Tetragonal BaAuSF from first principles

BaAuSF was built from BaCuSF (P4/nmm) by replacing Cu by Au.

VASP relaxed the cell in PBEsol, with PBE PAW potentials (F, S, Ba_sv_GW, Au), a 520 eV cutoff, Gaussian smearing of 0.02 eV. A copy was also relaxed with the machine-learned potential PET-OMAD-S and LAK (VASP).

Computing times, on virtual CPUs of a shared Intel Xeon server
Method | k-points | One run
PBEsol (VASP) | 6×6×3 | 2.8 min on 1 CPU
LAK (VASP) | 6×6×3 | 3.8 min on 8 CPUs
PET-OMAD-S | n/a | under 1 s on 1 CPU
One run is the wall time to compute the 8-atom cell from scratch, at fixed geometry with those k-points, plus any analysis of its bands, orbitals and charges, which differs between methods.

A machine-learned potential finds that this structure, once disturbed, distorts and gains at least 178 meV per atom. The formation energy's elemental references include the S8 molecule.

The crystal is tetragonal (P4/nmm). Its primitive cell in POSCAR format:
BaAuSF
1.0
4.2004 0 0
0 4.2004 0
0 0 9.055
F S Au Ba
2 2 2 2
Direct
0.5 0.5 0
0 0 0
0 0.5 0.3206
0.5 0 0.6794
0.5 0.5 0.5
0 0 0.5
0 0.5 0.8292
0.5 0 0.1708

Ba has 4 F at 2.61 Å.

Property | PBEsol | PET-OMAD-S | LAK
Band gap (eV) | 0.51 | n/a | 0.96
Formation energy (eV/atom) | −1.935 | n/a | n/a
Volume per atom (Å³) | 19.97 | 20.05 | 21.90
Harmonic-mean electron mass (m_e) | 0.303 | n/a | 0.435
Harmonic-mean hole mass (m_e) | 0.62 | n/a | 1.00
Highest TO phonon at Γ (cm⁻¹) | 280 | 273 | n/a

In PBEsol the gap is direct; the valence edge is mainly S p and Au d.

At 0 K, PBEsol finds it unstable, with imaginary vibration at the zone centre (down to 113i cm⁻¹).